Relaxed structures: V2Sn3S6Se4

A uniaxial stress strained V2Sn3S6Se4 along [11-20]. Positive strain is tensile. The atoms and the rest of the lattice relaxed, so that the only stress is the imposed one.

V2Sn3S6Se4 (P3m1), spin-polarized, unstable to distortion according to a learned potential, relaxed in rev-vdW-DF2 (VASP):
{"group": "P3m1", "cell": {"a": 3.601, "c": 29.46}, "sites": [["S", "1b", "1/3", "2/3", 0.2503], ["S", "1b", "1/3", "2/3", 0.8476], ["S", "1c", "2/3", "1/3", 0.3459], ["S", "1c", "2/3", "1/3", 0.553], ["S", "1c", "2/3", "1/3", 0.7448], ["S", "1c", "2/3", "1/3", 0.9477], ["Se", "1b", "1/3", "2/3", 0.0564], ["Se", "1b", "1/3", "2/3", 0.4545], ["Se", "1b", "1/3", "2/3", 0.646], ["Se", "1c", "2/3", "1/3", 0.1574], ["Sn", "1a", 0, 0, 0.3974], ["Sn", "1a", 0, 0, 0.7963], ["Sn", "1a", 0, 0, 0.9993], ["V", "1a", 0, 0, 0.2094], ["V", "1a", 0, 0, 0.5941]]}

V2Sn3S6Se4 (P3m1), +1% uniaxial strain along [11-20], spin-polarized, relaxed in r2SCAN+D3(BJ) (VASP):
{"group": "Cm", "cell": {"a": 6.192, "b": 3.631, "c": 29.703, "beta": 90.1}, "sites": [["S", "2a", 0.1656, 0.5, 0.0512], ["S", "2a", 0.1659, 0.5, 0.6525], ["S", "2a", 0.1676, 0.5, 0.2531], ["S", "2a", 0.1688, 0.5, 0.4466], ["S", "2a", 0.3313, 0, 0.7503], ["S", "2a", 0.3342, 0, 0.1533], ["Se", "2a", 0.1611, 0.5, 0.8419], ["Se", "2a", 0.3331, 0, 0.9458], ["Se", "2a", 0.3339, 0, 0.5472], ["Se", "2a", 0.3385, 0, 0.3549], ["Sn", "2a", 0.0009, 0, 0.2031], ["Sn", "2a", 0.499, 0.5, 0.0011], ["Sn", "2a", 0.4997, 0.5, 0.6024], ["V", "2a", 0.0181, 0, 0.7908], ["V", "2a", 0.4823, 0.5, 0.4059]]}

V2Sn3S6Se4 (P3m1), +1% uniaxial strain along [11-20], spin-polarized, relaxed in rev-vdW-DF2 (VASP):
{"group": "Cm", "cell": {"a": 6.229, "b": 3.637, "c": 29.333, "beta": 90.23}, "sites": [["S", "2a", 0.1659, 0.5, 0.0524], ["S", "2a", 0.1664, 0.5, 0.6541], ["S", "2a", 0.1674, 0.5, 0.4467], ["S", "2a", 0.1682, 0.5, 0.2554], ["S", "2a", 0.333, 0, 0.7499], ["S", "2a", 0.3337, 0, 0.1526], ["Se", "2a", 0.1629, 0.5, 0.8427], ["Se", "2a", 0.3322, 0, 0.9436], ["Se", "2a", 0.3329, 0, 0.5453], ["Se", "2a", 0.3376, 0, 0.3538], ["Sn", "2a", 0.001, 0, 0.2039], ["Sn", "2a", 0.4988, 0.5, 0.0008], ["Sn", "2a", 0.4994, 0.5, 0.6025], ["V", "2a", 0.012, 0, 0.7909], ["V", "2a", 0.4885, 0.5, 0.4054]]}

V2Sn3S6Se4 (P3m1), +2% uniaxial strain along [11-20], spin-polarized, relaxed in r2SCAN+D3(BJ) (VASP):
{"group": "Cm", "cell": {"a": 6.177, "b": 3.667, "c": 29.602, "beta": 90.27}, "sites": [["S", "2a", 0.1664, 0.5, 0.0512], ["S", "2a", 0.1665, 0.5, 0.6525], ["S", "2a", 0.1669, 0.5, 0.2531], ["S", "2a", 0.167, 0.5, 0.4465], ["S", "2a", 0.3327, 0, 0.1533], ["S", "2a", 0.3332, 0, 0.7504], ["Se", "2a", 0.1639, 0.5, 0.8419], ["Se", "2a", 0.3338, 0, 0.9457], ["Se", "2a", 0.3341, 0, 0.5472], ["Se", "2a", 0.3357, 0, 0.3549], ["Sn", "2a", 0.4997, 0.5, 0.0011], ["Sn", "2a", 0.4998, 0.5, 0.2032], ["Sn", "2a", 0.4999, 0.5, 0.6024], ["V", "2a", 0.0198, 0, 0.7909], ["V", "2a", 0.4805, 0.5, 0.4057]]}

V2Sn3S6Se4 (P3m1), +2% uniaxial strain along [11-20], spin-polarized, relaxed in rev-vdW-DF2 (VASP):
{"group": "Cm", "cell": {"a": 6.212, "b": 3.673, "c": 29.198, "beta": 90.36}, "sites": [["S", "2a", 0.1655, 0.5, 0.0524], ["S", "2a", 0.1658, 0.5, 0.2556], ["S", "2a", 0.1663, 0.5, 0.4463], ["S", "2a", 0.1673, 0.5, 0.6542], ["S", "2a", 0.3313, 0, 0.1526], ["S", "2a", 0.3353, 0, 0.7503], ["Se", "2a", 0.1713, 0.5, 0.843], ["Se", "2a", 0.3303, 0, 0.3535], ["Se", "2a", 0.3325, 0, 0.9434], ["Se", "2a", 0.3342, 0, 0.5452], ["Sn", "2a", 0.0003, 0, 0.6025], ["Sn", "2a", 0.4985, 0.5, 0.204], ["Sn", "2a", 0.4987, 0.5, 0.0007], ["V", "2a", 0.0131, 0, 0.4054], ["V", "2a", 0.4897, 0.5, 0.7909]]}

V2Sn3S6Se4 (P3m1), +3% uniaxial strain along [11-20], spin-polarized, relaxed in r2SCAN+D3(BJ) (VASP):
{"group": "Cm", "cell": {"a": 6.162, "b": 3.703, "c": 29.498, "beta": 90.44}, "sites": [["S", "2a", 0.1658, 0.5, 0.0511], ["S", "2a", 0.1668, 0.5, 0.6526], ["S", "2a", 0.1681, 0.5, 0.2532], ["S", "2a", 0.1686, 0.5, 0.4464], ["S", "2a", 0.3316, 0, 0.7504], ["S", "2a", 0.333, 0, 0.1534], ["Se", "2a", 0.1634, 0.5, 0.8418], ["Se", "2a", 0.3328, 0, 0.9456], ["Se", "2a", 0.3342, 0, 0.5471], ["Se", "2a", 0.3365, 0, 0.3549], ["Sn", "2a", 0, 0, 0.6024], ["Sn", "2a", 0.0005, 0, 0.2033], ["Sn", "2a", 0.4987, 0.5, 0.001], ["V", "2a", 0.0175, 0, 0.7909], ["V", "2a", 0.4825, 0.5, 0.4057]]}

V2Sn3S6Se4 (P3m1), +3% uniaxial strain along [11-20], spin-polarized, relaxed in rev-vdW-DF2 (VASP):
{"group": "Cm", "cell": {"a": 6.19, "b": 3.709, "c": 29.088, "beta": 90.55}, "sites": [["S", "2a", 0.1656, 0.5, 0.0525], ["S", "2a", 0.1661, 0.5, 0.4461], ["S", "2a", 0.1663, 0.5, 0.2556], ["S", "2a", 0.1673, 0.5, 0.6544], ["S", "2a", 0.3312, 0, 0.1524], ["S", "2a", 0.3349, 0, 0.7506], ["Se", "2a", 0.1704, 0.5, 0.8431], ["Se", "2a", 0.3301, 0, 0.3534], ["Se", "2a", 0.3325, 0, 0.9433], ["Se", "2a", 0.3343, 0, 0.5452], ["Sn", "2a", 0.0002, 0, 0.6026], ["Sn", "2a", 0.4986, 0.5, 0.0007], ["Sn", "2a", 0.4987, 0.5, 0.2039], ["V", "2a", 0.0088, 0, 0.4054], ["V", "2a", 0.495, 0.5, 0.7909]]}

V2Sn3S6Se4 (P3m1), +3% uniaxial strain along [11-20], other dimensions held, spin-polarized, relaxed in r2SCAN+D3(BJ) (VASP):
{"group": "Cm", "cell": {"a": 6.227, "b": 3.703, "c": 29.768, "beta": 90.0}, "sites": [["S", "2a", 0.1637, 0.5, 0.9494], ["S", "2a", 0.1656, 0.5, 0.5544], ["S", "2a", 0.1657, 0.5, 0.7473], ["S", "2a", 0.167, 0.5, 0.3481], ["S", "2a", 0.333, 0, 0.8459], ["S", "2a", 0.3356, 0, 0.2489], ["Se", "2a", 0.1641, 0.5, 0.1587], ["Se", "2a", 0.3328, 0, 0.0537], ["Se", "2a", 0.3363, 0, 0.4523], ["Se", "2a", 0.3366, 0, 0.6447], ["Sn", "2a", 0.0012, 0, 0.3976], ["Sn", "2a", 0.4977, 0.5, 0.9989], ["Sn", "2a", 0.4993, 0.5, 0.7967], ["V", "2a", 0.0232, 0, 0.2091], ["V", "2a", 0.4781, 0.5, 0.5945]]}

V2Sn3S6Se4 (P3m1), +3% uniaxial strain along [11-20], other dimensions held, spin-polarized, relaxed in rev-vdW-DF2 (VASP):
{"group": "Cm", "cell": {"a": 6.238, "b": 3.709, "c": 29.456, "beta": 90.0}, "sites": [["S", "2a", 0.1636, 0.5, 0.5542], ["S", "2a", 0.1637, 0.5, 0.7448], ["S", "2a", 0.1638, 0.5, 0.9488], ["S", "2a", 0.1663, 0.5, 0.3463], ["S", "2a", 0.3317, 0, 0.8466], ["S", "2a", 0.3343, 0, 0.249], ["Se", "2a", 0.1653, 0.5, 0.1578], ["Se", "2a", 0.3307, 0, 0.6456], ["Se", "2a", 0.3336, 0, 0.0564], ["Se", "2a", 0.3361, 0, 0.4539], ["Sn", "2a", 0.0006, 0, 0.3974], ["Sn", "2a", 0.4976, 0.5, 0.7958], ["Sn", "2a", 0.4982, 0.5, 0.9999], ["V", "2a", 0.0158, 0, 0.5942], ["V", "2a", 0.4989, 0.5, 0.2093]]}
